Lu2CeH9 (P-3m1)

Lu2CeH9 was derived from La2CeH9 (P-3m1; itself made from LaH3 by substitution) by replacing La by Lu.

Method
Structure relaxed by PBEsol in the program VASP. Also run on that structure: r2SCAN (VASP). Relaxed separately: the machine-learned potential MACE-MPA-0.

Computing times, on virtual CPUs of a shared server
Method | k-points | One run
PBEsol (VASP) | 9×9×3 | 3.8 min on 2 CPUs
r2SCAN (VASP) | 9×9×3 | 13 min on 2 CPUs
MACE-MPA-0 | n/a | under 1 s on 1 CPU
One run is the wall time to compute the 12-atom cell from scratch, at fixed geometry with those k-points, plus any analysis of its bands, orbitals and charges, which differs between methods.

PBEsol: The 4f electrons are frozen in the core as in Lu3+, so there are no 4f levels or moments; without U the 4f levels lie too near the Fermi level. r2SCAN: The 4f electrons are frozen in the core as in Lu3+, so there are no 4f levels or moments. The spins were started parallel, and another order may lie lower.

Structure
The crystal is trigonal (P-3m1). Its primitive cell in extended XYZ format, in Å:
12
Lattice="-1.7822 3.0868 0 -1.7822 -3.0868 0 0 0 8.8895" pbc="T T T"
H -1.782 1.029 7.515
H -1.782 -1.029 7.933
H 0 0 6.569
H -1.782 -1.029 1.375
H 0 0 2.32
H -1.782 1.029 0.956
H 0 0 4.445
H -1.782 1.029 5.208
H -1.782 -1.029 3.681
Lu -1.782 -1.029 5.853
Lu -1.782 1.029 3.036
Ce 0 0 0

Stability
At 0 K, MACE-MPA-0 finds it unstable, with imaginary vibration in a supercell of 48 atoms (down to 56i cm⁻¹).

Properties
Method | Formation energy (eV/atom) | Spin moment per atom (μB) | Volume per atom (Å³) | Bulk modulus (GPa)
PBEsol | −0.593 | 0.09 | 8.15 | n/a
MACE-MPA-0 | −0.612 | n/a | 8.36 | 111
r2SCAN | n/a | 0.09 | n/a | n/a

It has no band gap in PBEsol, and the states at the Fermi level are mainly Ce f.